Monoclinic HfNbSnS6 from first principles

This crystal was derived from HfVSnS6 (Cm; itself made from SnS2 by substitution) by replacing V by Nb.

How was it computed?
We optimised the atoms and lattice with plane-wave rev-vdW-DF2 in VASP, keeping the symmetry. We then ran the hybrid HSE06+D3(BJ) (VASP) on the result.

Computing times, on virtual CPUs of a shared Intel Xeon server
Method | k-points | One run
rev-vdW-DF2 (VASP) | 8×8×4 | not given
OFR2 (VASP) | 8×8×4 | not given
r2SCAN+D3(BJ) (GPAW) | 8×8×4 | 7.4 min on 8 CPUs
HSE06+D3(BJ) (VASP) | 8×8×4 | not given
PBEsol+DMFT (w2dynamics) | 10×10×4 | not given
One run is the wall time to compute the 9-atom cell from scratch, at fixed geometry with those k-points, plus any analysis of its bands, orbitals and charges, which differs between methods. HSE06+D3(BJ) (VASP) takes its exact exchange from every second k-point along each axis. DMFT's k-points and times are for primitive cells, which can have fewer atoms, and one run covers its bands and all the iterations of its loop.

The formation energy's elemental references include the S8 molecule. HSE06+D3(BJ) tends to make a metal's bands too wide and its moments too large, so a GGA is often nearer to measurement. The density of states is a broadened average over interpolated bands, and can be 20% or more from the value at the Fermi level itself.

What does the calculation predict?
Method | Formation energy (eV/atom) | Volume per atom (Å³) | Density of states at E_F (states/eV per atom)
rev-vdW-DF2 | −1.091 | 21.58 | 0.29
HSE06+D3(BJ) | n/a | n/a | 0.17

It has no band gap in rev-vdW-DF2, and the states at the Fermi level are mainly Nb d and S p. It has none in HSE06+D3(BJ) either. Dynamical mean-field theory (PBEsol+DMFT in w2dynamics; U = 3 eV and J = 0.48 eV on Nb d; a static U of 3 eV on S p) describes the paramagnet at 600 K. Such results depend on U and J, and some true Mott insulators stay metals. The paramagnet is a Fermi liquid. It has a mass enhancement of 1.1 and no large unscreened d moment.

Where are the atoms?
The crystal is monoclinic, Cm (No. 8), with a = 13.175 Å, b = 3.542 Å, c = 8.566 Å, β = 103.7°. Its sites are S 2a (0.1899, 0, 0.122), 2a (0.8000, 0, 0.859), 2a (0.8675, 0, 0.485), 2a (0.4652, 0, 0.190), 2a (0.5274, 0, 0.799), 2a (0.1492, 0, 0.542); Nb 2a (0.3398, 0, 0.677); Sn 2a (0.6678, 0, 0.330); Hf 2a (0.9932, 0, 0.997).